Relaxed structures: HgInAlTe4

A uniaxial stress strained HgInAlTe4 along [110]. Positive strain is tensile. The atoms and the rest of the lattice relaxed, so that the only stress is the imposed one.

HgInAlTe4 (I-4), -1.2% uniaxial strain along [110], relaxed in PBEsol (GPAW):
{"group": "C2", "cell": {"a": 8.55, "b": 12.298, "c": 6.078, "beta": 134.65}, "sites": [["Al", "2a", 0, 0.5002, 0], ["Hg", "2a", 0, 0.0009, 0], ["In", "2b", 0, 0.7507, 0.5], ["Te", "4c", 0.2052, 0.3649, 0.938], ["Te", "4c", 0.2323, 0.1342, 0.5284]]}

HgInAlTe4 (I-4), +1.2% uniaxial strain along [110], relaxed in PBEsol (GPAW):
{"group": "C2", "cell": {"a": 8.662, "b": 12.138, "c": 6.158, "beta": 134.67}, "sites": [["Al", "2a", 0, 0.4997, 0], ["Hg", "2a", 0, 0.9992, 0], ["In", "2b", 0, 0.2494, 0.5], ["Te", "4c", 0.2074, 0.635, 0.9425], ["Te", "4c", 0.2343, 0.8658, 0.5283]]}

HgInAlTe4 (I-4), +2.4% uniaxial strain along [110], relaxed in PBEsol (GPAW):
{"group": "C2", "cell": {"a": 8.67, "b": 12.057, "c": 6.197, "beta": 134.36}, "sites": [["Al", "2a", 0, 0.4993, 0], ["Hg", "2a", 0, 0.9985, 0], ["In", "2b", 0, 0.2489, 0.5], ["Te", "4c", 0.2092, 0.6354, 0.9461], ["Te", "4c", 0.2349, 0.8662, 0.5285]]}

HgInAlTe4 (I-4), +2.4% uniaxial strain along [110], other dimensions held, relaxed in PBEsol (GPAW):
{"group": "C2", "cell": {"a": 8.654, "b": 12.22, "c": 6.193, "beta": 134.32}, "sites": [["Al", "2a", 0, 0.5007, 0], ["Hg", "2a", 0, 0.0016, 0], ["In", "2b", 0, 0.2511, 0.5], ["Te", "4c", 0.2072, 0.6328, 0.4713], ["Te", "4c", 0.238, 0.8654, 0.9482]]}
